Relaxed structures: Cs5Cl3Br2

A uniaxial stress strained Cs5Cl3Br2 along [010]. Positive strain is tensile. Indices refer to the conventional cell of the ordered crystal (Cmmm). On the cubic axes of the simpler crystal in which Cl and Br aren't told apart, [010] is of the type <110>. The atoms and the rest of the lattice relaxed, so that the only stress is the imposed one.

Cs5Cl3Br2 (Cmmm), -1% uniaxial strain along [010], relaxed in PBEsol (VASP):
{"group": "Cmmm", "cell": {"a": 5.898, "b": 28.972, "c": 4.154}, "sites": [["Br", "4j", 0, 0.3987, 0.5], ["Cl", "2d", 0, 0, 0.5], ["Cl", "4j", 0, 0.2001, 0.5], ["Cs", "2b", 0, 0.5, 0], ["Cs", "4i", 0, 0.1003, 0], ["Cs", "4i", 0, 0.297, 0]]}

Cs5Cl3Br2 (Cmmm), +1% uniaxial strain along [010], relaxed in PBEsol (VASP):
{"group": "Cmmm", "cell": {"a": 5.853, "b": 29.557, "c": 4.141}, "sites": [["Br", "4j", 0, 0.3988, 0.5], ["Cl", "2d", 0, 0, 0.5], ["Cl", "4j", 0, 0.2003, 0.5], ["Cs", "2b", 0, 0.5, 0], ["Cs", "4i", 0, 0.1004, 0], ["Cs", "4i", 0, 0.2971, 0]]}

Cs5Cl3Br2 (Cmmm), +2% uniaxial strain along [010], relaxed in PBEsol (VASP):
{"group": "Cmmm", "cell": {"a": 5.831, "b": 29.85, "c": 4.137}, "sites": [["Br", "4j", 0, 0.3988, 0.5], ["Cl", "2d", 0, 0, 0.5], ["Cl", "4j", 0, 0.2004, 0.5], ["Cs", "2b", 0, 0.5, 0], ["Cs", "4i", 0, 0.1004, 0], ["Cs", "4i", 0, 0.2972, 0]]}

Cs5Cl3Br2 (Cmmm), +2% uniaxial strain along [010], other dimensions held, relaxed in PBEsol (VASP):
{"group": "Cmmm", "cell": {"a": 5.875, "b": 29.85, "c": 4.147}, "sites": [["Br", "4j", 0, 0.3988, 0.5], ["Cl", "2d", 0, 0, 0.5], ["Cl", "4j", 0, 0.2004, 0.5], ["Cs", "2b", 0, 0.5, 0], ["Cs", "4i", 0, 0.1004, 0], ["Cs", "4i", 0, 0.2971, 0]]}
